Relaxed structures: SnSb2Te4

In SnSb2Te4, one Sb atom in 8 was replaced by Sc, Re or Ir. All runs used one cell of 28 atoms, in which the atoms and the lattice relaxed.

Sc substituting for Sb in SnSb2Te4 (R-3m), 1 in 8, relaxed in r2SCAN+rVV10:
{"group": "R3m", "cell": {"a": 8.643, "c": 42.118}, "sites": [["Sb", "3a", 0, 0, 0.4266], ["Sb", "9b", 0.167, 0.3339, 0.7581], ["Sb", "9b", 0.168, 0.3361, 0.9069], ["Sc", "3a", 0, 0, 0.5799], ["Sn", "3a", 0, 0, 0.0027], ["Sn", "9b", 0.1674, 0.3349, 0.3323], ["Te", "3a", 0, 0, 0.1306], ["Te", "3a", 0, 0, 0.2882], ["Te", "3a", 0, 0, 0.7109], ["Te", "3a", 0, 0, 0.8679], ["Te", "9b", 0.0098, 0.5049, 0.2872], ["Te", "9b", 0.1671, 0.3343, 0.4645], ["Te", "9b", 0.1673, 0.3347, 0.0443], ["Te", "9b", 0.1737, 0.3473, 0.2045]]}

Sc substituting for Sb in SnSb2Te4 (R-3m), 1 in 8, relaxed in rVV10:
{"group": "R3m", "cell": {"a": 8.836, "c": 42.026}, "sites": [["Sb", "3a", 0, 0, 0.4283], ["Sb", "9b", 0.1672, 0.3345, 0.7602], ["Sb", "9b", 0.1681, 0.3362, 0.905], ["Sc", "3a", 0, 0, 0.5786], ["Sn", "3a", 0, 0, 0.0022], ["Sn", "9b", 0.1674, 0.3348, 0.3325], ["Te", "3a", 0, 0, 0.1334], ["Te", "3a", 0, 0, 0.2871], ["Te", "3a", 0, 0, 0.712], ["Te", "3a", 0, 0, 0.8653], ["Te", "9b", 0.0114, 0.5057, 0.2857], ["Te", "9b", 0.1668, 0.3336, 0.045], ["Te", "9b", 0.1668, 0.3336, 0.4671], ["Te", "9b", 0.1751, 0.3502, 0.2022]]}

Re substituting for Sb in SnSb2Te4 (R-3m), 1 in 8, relaxed in r2SCAN+rVV10:
{"group": "R3m", "cell": {"a": 8.646, "c": 40.938}, "sites": [["Re", "3a", 0, 0, 0.9224], ["Sb", "3a", 0, 0, 0.0715], ["Sb", "9b", 0.1667, 0.3334, 0.4074], ["Sb", "9b", 0.1669, 0.3338, 0.2602], ["Sn", "3a", 0, 0, 0.4982], ["Sn", "9b", 0.0032, 0.5016, 0.5022], ["Te", "3a", 0, 0, 0.2118], ["Te", "3a", 0, 0, 0.367], ["Te", "3a", 0, 0, 0.6332], ["Te", "3a", 0, 0, 0.7886], ["Te", "9b", 0.0398, 0.5199, 0.6266], ["Te", "9b", 0.1669, 0.3338, 0.1229], ["Te", "9b", 0.167, 0.334, 0.6996], ["Te", "9b", 0.1818, 0.3636, 0.5502]]}

Re substituting for Sb in SnSb2Te4 (R-3m), 1 in 8, relaxed in rVV10:
{"group": "R3m", "cell": {"a": 8.855, "c": 41.06}, "sites": [["Re", "3a", 0, 0, 0.9243], ["Sb", "3a", 0, 0, 0.0703], ["Sb", "9b", 0.0006, 0.5003, 0.0722], ["Sb", "9b", 0.1671, 0.3342, 0.2615], ["Sn", "3a", 0, 0, 0.4984], ["Sn", "9b", 0.0029, 0.5015, 0.5018], ["Te", "3a", 0, 0, 0.2126], ["Te", "3a", 0, 0, 0.3647], ["Te", "3a", 0, 0, 0.635], ["Te", "3a", 0, 0, 0.7874], ["Te", "9b", 0.0406, 0.5203, 0.6286], ["Te", "9b", 0.1674, 0.3348, 0.6978], ["Te", "9b", 0.1677, 0.3353, 0.1224], ["Te", "9b", 0.1822, 0.3644, 0.5514]]}

Ir substituting for Sb in SnSb2Te4 (R-3m), 1 in 8, relaxed in r2SCAN+rVV10:
{"group": "R3m", "cell": {"a": 8.591, "c": 41.77}, "sites": [["Ir", "3a", 0, 0, 0.4211], ["Sb", "3a", 0, 0, 0.5716], ["Sb", "9b", 0.0005, 0.5002, 0.4262], ["Sb", "9b", 0.0005, 0.5003, 0.575], ["Sn", "3a", 0, 0, 0.9967], ["Sn", "9b", 0.0033, 0.5016, 0.002], ["Te", "3a", 0, 0, 0.1321], ["Te", "3a", 0, 0, 0.2884], ["Te", "3a", 0, 0, 0.7115], ["Te", "3a", 0, 0, 0.8676], ["Te", "9b", 0.0012, 0.5006, 0.8677], ["Te", "9b", 0.0402, 0.5201, 0.1266], ["Te", "9b", 0.1678, 0.3355, 0.623], ["Te", "9b", 0.1836, 0.3672, 0.0498]]}

Ir substituting for Sb in SnSb2Te4 (R-3m), 1 in 8, relaxed in rVV10:
{"group": "R3m", "cell": {"a": 8.809, "c": 41.531}, "sites": [["Ir", "3a", 0, 0, 0.4238], ["Sb", "3a", 0, 0, 0.5701], ["Sb", "9b", 0.0004, 0.5002, 0.4279], ["Sb", "9b", 0.001, 0.5005, 0.5726], ["Sn", "3a", 0, 0, 0.9974], ["Sn", "9b", 0.0031, 0.5015, 0.0017], ["Te", "3a", 0, 0, 0.1348], ["Te", "3a", 0, 0, 0.2871], ["Te", "3a", 0, 0, 0.7125], ["Te", "3a", 0, 0, 0.8645], ["Te", "9b", 0.039, 0.5195, 0.1294], ["Te", "9b", 0.1671, 0.3343, 0.1982], ["Te", "9b", 0.1688, 0.3376, 0.6222], ["Te", "9b", 0.1842, 0.3684, 0.0513]]}
